Crystal record: TaMoCo5Ni (P4/mmm)

TaMoCo5Ni was modelled from TaNbCo5Ni (P4/mmm; itself made from NbCo3 by substitution) by replacing Nb by Mo.

Method
Our DFT code relaxed the cell in r2SCAN, with our DFT code's soft PAW datasets, plane waves to 500 eV, Gaussian smearing of 0.1 eV. That geometry also served for PBEsol+SOC (VASP). A copy was also relaxed with PBEsol (VASP) and the machine-learned potential PET-OMat-S.

Computing times, on virtual CPUs of a shared AMD EPYC server
Method | k-points | One run
r2SCAN (our DFT code) | 11×11×6 | 2.2 min on 2 CPUs
r2SCAN (VASP) | 11×11×6 | not given
PBEsol (VASP) | 11×11×6 | not given
PBEsol+SOC (VASP) | 11×11×6 | not given
r2SCAN-L (VASP) | 11×11×6 | not given
r2SCAN+rVV10 (our DFT code) | 11×11×6 | 3 min on 2 CPUs
RPA@PBEsol (VASP) | n/a | not given
PET-OMat-S | n/a | under 1 s on 1 CPU
PBEsol+DMFT (w2dynamics) | 14×14×6 | not given
One run is the wall time to compute the 8-atom cell from scratch, at fixed geometry with those k-points, plus any analysis of its bands, orbitals and charges, which differs between methods. The RPA's time for a cell covers about twenty starts of its program, on the primitive cell and several k-meshes, which count as one run. DMFT's k-points and times are for primitive cells, which can have fewer atoms, and one run covers its bands and all the iterations of its loop.

r2SCAN tends to overstate a metal's moments. The density of states is a broadened average over interpolated bands, and can be 20% or more from the value at the Fermi level itself. The spins were started parallel, and another order may lie lower.

Structure
Tetragonal, P4/mmm (No. 123), with a = 3.605 Å, c = 7.115 Å
Co 1c (1/2, 1/2, 0), 4i (0, 1/2, 0.245)
Ni 1d (1/2, 1/2, 1/2)
Mo 1a (0, 0, 0)
Ta 1b (0, 0, 1/2)

Stability
At 0 K, PET-OMat-S finds no imaginary vibration in a supercell of 32 atoms. The RPA's numerical error is about 5 meV per atom in a crystal with a clear gap and 15 in one without, or at times three times that, so it doesn't resolve smaller differences. Its formation energies count from magnetic elements whose own energies can be 0.1 to 0.2 eV per atom off. In RPA@PBEsol (VASP), at the r2SCAN geometry and so with some strain energy, this crystal's formation energy from the elements is −0.057 eV/atom.

Properties
Property | r2SCAN | PBEsol | PBEsol+SOC | PET-OMat-S
Formation energy (eV/atom) | −0.004 | −0.183 | n/a | −0.143
Spin moment per atom (μB) | 0.23 | 0.10 | 0.13 | n/a
Volume per atom (Å³) | 11.56 | 11.37 | n/a | 11.80
Bulk modulus (GPa) | n/a | n/a | n/a | 227
Density of states at E_F (states/eV per atom) | 0.37 | 0.82 | 0.81 | n/a

It has no band gap in r2SCAN, and the states at the Fermi level are mainly Co d. The hybrid HSE06 in our DFT code has no result, as its electronic state failed the program's own checks. The hybrid HSE12s in our DFT code has no result, as its electronic state failed the program's own checks. Dynamical mean-field theory (PBEsol+DMFT in w2dynamics; U = 7.3 eV and J = 0.88 eV on Co d; U = 3.2 eV and J = 0.53 eV on Mo d; U = 8.5 eV and J = 0.93 eV on Ni d) describes the paramagnet at 600 K. Such results depend on U and J. The paramagnet is a Fermi liquid. It has a mass enhancement of 1.5 and no large unscreened d moment.